HfZrVTiO8 (Cmm2)

HfZrVTiO8 was modelled from HfZr2TiO8 (Cmm2; itself made from TiO2 by substitution) by replacing 50% of the Zr by V in an ordered pattern.

How was it computed?
PBE: plane-wave DFT (GPAW), gave the structure
PBEsol+U: plane-wave DFT (VASP; U = 4.2 eV on Ti d, U = 3.25 eV on V d), at the PBE geometry
PET-OMat-S: machine-learned potential, relaxed for itself

Computing times, on virtual CPUs of a shared server
Method | k-points | One run
PBE (GPAW) | 6×6×5 | 3.8 min on 8 CPUs
PBEsol+U (VASP) | 6×6×5 | not given
rSCAN (VASP) | 6×6×5 | not given
PET-OMat-S | n/a | under 1 s on 1 CPU
One run is the wall time to compute the 12-atom cell from scratch, at fixed geometry with those k-points, plus any analysis of its bands, orbitals and charges, which differs between methods.

The spins were started parallel, and another order may lie lower.

Where are the atoms?
The crystal is orthorhombic (Cmm2). Its primitive cell in fractional coordinates:
a, b, c = 4.723, 4.723, 6.342 Å; α, β, γ = 90°, 90°, 91.49°
O 0.3133 0.6867 0.7556
O 0.2106 0.2106 0.0061
O 0.7894 0.7894 0.0061
O 0.6867 0.3133 0.7556
O 0.3095 0.6905 0.2578
O 0.203 0.203 0.5047
O 0.797 0.797 0.5047
O 0.6905 0.3095 0.2578
Ti 0.5 0.5 0.4715
V 0.5 0.5 0.9747
Zr 0 0 0.7519
Hf 0 0 0.2535

What does the calculation predict?
Property | PBE | PBEsol+U | PET-OMat-S
Band gap (eV) | 0.05 | 1.63 | n/a
Formation energy (eV/atom) | −2.971 | n/a | n/a
Spin moment per atom (μB) | 0.08 | 0.08 | n/a
Volume per atom (Å³) | 11.79 | n/a | 11.75

The PBE gap is so narrow that the bands may be crossed or inverted.

What is known of its stability?
At 0 K, PET-OMat-S finds a vibration that is very soft or unstable. Its PBE energy of mixing from HfZr2TiO8 and HfV2TiO8 in the Cmm2 structure is +33 meV/atom.